Crystal record: Pt4Ni3 (Cm)

The starting structure is that of Pt (Fm-3m), with 3/7 of the Pt replaced by Ni in one ordered arrangement.

Our DFT code relaxed the cell in PBEsol, with our DFT code's soft PAW datasets, plane waves to 420 eV, Gaussian smearing of 0.1 eV. That geometry also served for r2SCAN (our DFT code). A copy was also relaxed with the machine-learned potential PET-OMat-S.

Computing times, on virtual CPUs of a shared Intel Xeon (Granite Rapids) server
Method | k-points | One run
PBEsol (our DFT code) | 14×14×7 | 2.9 min on 16 CPUs
r2SCAN (our DFT code) | 14×14×7 | 3.3 min on 16 CPUs
PET-OMat-S | n/a | under 1 s on 1 CPU
One run is the wall time to compute the 7-atom cell from scratch, at fixed geometry with those k-points, plus any analysis of its bands, orbitals and charges, which differs between methods.

The density of states is a broadened average over interpolated bands, and can be 20% or more from the value at the Fermi level itself. Bulk Pt4Ni3 was computed with parallel spins. At its relaxed geometry under PBEsol, one antiparallel start ends about 35 meV per magnetic atom higher, and no other order was tried.

data_Pt4Ni3
_symmetry_space_group_name_H-M 'Cm'
_symmetry_Int_Tables_number 8
_cell_length_a 11.399
_cell_length_b 2.691
_cell_length_c 6.487
_cell_angle_alpha 90
_cell_angle_beta 110.91
_cell_angle_gamma 90
loop_
_atom_site_label
_atom_site_fract_x
_atom_site_fract_y
_atom_site_fract_z
Ni1 0.0065 0 0.0072
Ni2 0.1427 0 0.4192
Ni3 0.708 0 0.1443
Pt1 0.2885 0 0.868
Pt2 0.5705 0 0.7216
Pt3 0.8474 0 0.5581
Pt4 0.4364 0 0.2817

Property | Method and value
Formation energy (eV/atom) | PBEsol gives −0.028, PET-OMat-S gives −0.049
Bulk modulus (GPa) | PET-OMat-S gives 218
Density of states within 0.4 eV of E_F (states/eV per atom) | PBEsol gives 1.46, r2SCAN gives 0.88

Local-orbital PBEsol in the program CP2K has no result, as it failed a test of convergence.

At 0 K, PET-OMat-S finds no imaginary vibration in a supercell of 28 atoms.